Trigonal RuCo8Ni from first principles

This crystal was modelled from FeCo8Ni (P3m1; itself made from Co by substitution) by replacing Fe by Ru.

How was it computed?
We optimised the atoms and lattice with plane-wave PBEsol in VASP, keeping the symmetry. For comparison we relaxed it with the machine-learned potential PET-OMat-S.

Computing times, on virtual CPUs of a shared server
Method | k-points | One run
PBEsol (VASP) | 14×14×2 | 3.3 min on 16 CPUs
PET-OMat-S | n/a | under 1 s on 1 CPU
One run is the wall time to compute the 10-atom cell from scratch, at fixed geometry with those k-points, plus any analysis of its bands, orbitals and charges, which differs between methods.

The density of states is a broadened average over interpolated bands, and can be 20% or more from the value at the Fermi level itself. The spins were started parallel, and another order may lie lower.

Where are the atoms?
{"space_group": "P3m1 (No. 156)", "abc_angstrom": [2.5, 2.5, 19.835], "angles": [90, 90, 120], "sites": [["Ru", "1a", 0, 0, 0.8503], ["Co", "1a", 0, 0, 0.0532], ["Co", "1b", 0.3333, 0.6667, 0.1522], ["Co", "1a", 0, 0, 0.2507], ["Co", "1b", 0.3333, 0.6667, 0.3501], ["Co", "1a", 0, 0, 0.448], ["Co", "1a", 0, 0, 0.6476], ["Co", "1b", 0.3333, 0.6667, 0.7451], ["Co", "1b", 0.3333, 0.6667, 0.9551], ["Ni", "1b", 0.3333, 0.6667, 0.5478]]}

What is known of its stability?
At 0 K, PET-OMat-S finds no imaginary vibration at the zone centre. In PBEsol it is unstable against its elements.

What does the calculation predict?
Property | PBEsol | PET-OMat-S
Formation energy (eV/atom) | 0.059 | 0.054
Spin moment per atom (μB) | 1.27 | n/a
Volume per atom (Å³) | 10.73 | 11.22
Bulk modulus (GPa) | n/a | 178
Density of states at E_F (states/eV per atom) | 0.97 | n/a

It has no band gap in PBEsol, and the states at the Fermi level are mainly Co d.